Trigonal KTlZn2P2 from first principles

This crystal was modelled from RbTlZn2Sb2 (P-3m1) by replacing Sb by P, then replacing Rb by K.

VASP relaxed the cell in PBEsol, with PBE PAW potentials (P, K_sv, Zn, Tl_d), a 450 eV cutoff, Gaussian smearing of 0.02 eV. A copy was also relaxed with the hybrid HSE06 (VASP), the machine-learned potential PET-OMat-S and r2SCAN (GPAW).

Computing times, on virtual CPUs of a shared Intel Xeon server
Method | k-points | One run
PBEsol (VASP) | 7×7×2 | not given
r2SCAN (GPAW) | 7×7×2 | 5.1 min on 2 CPUs
HSE06 (VASP) | 5×5×2 | not given
PET-OMat-S | n/a | under 1 s on 1 CPU
One run is the wall time to compute the 6-atom cell from scratch, at fixed geometry with those k-points, plus any analysis of its bands, orbitals and charges, which differs between methods. Semilocal runs correct the energies, forces and stresses of HSE06 (VASP) for a coarse k-mesh, and a single run's time leaves them out.

Spin-orbit coupling is left out of the properties listed below, though the crystal holds Tl. The formation energy's elemental references include orthorhombic P. The HSE06 k-mesh is coarse, which can put its gap about 0.05 eV off.

Trigonal, P-3m1 (No. 164), with a = 4.022 Å, c = 9.950 Å
Zn 2d (1/3, 2/3, 0.261)
K 1a (0, 0, 0)
P 2d (2/3, 1/3, 0.250)
Tl 1b (0, 0, 1/2)

Property | PBEsol | HSE06 | PET-OMat-S | r2SCAN
Band gap (eV) | 0.53 | 1.16 | n/a | 0.72
Formation energy (eV/atom) | −0.244 | −0.307 | −0.286 | −0.372
Volume per atom (Å³) | 23.24 | 24.48 | 24.70 | 23.85
Bulk modulus (GPa) | 45 | n/a | 37 | 45
Harmonic-mean electron mass (m_e) | 0.316 | n/a | n/a | 0.357
Harmonic-mean hole mass (m_e) | 0.19 | n/a | n/a | 0.22
Shear modulus (GPa) | 28 | n/a | 24 | 29
Debye temperature from elasticity (K) | 269 | n/a | 251 | 276
Highest TO phonon at Γ (cm⁻¹) | 339 | n/a | 313 | 342

In PBEsol the gap is indirect; the valence edge is mainly P p and Zn p; the conduction edge is mainly Tl p, P p and Zn p. MS-B86bl in the program VASP has no result, as its relaxation didn't settle in 14 steps.

At 0 K, PBEsol finds no imaginary vibration at the zone centre.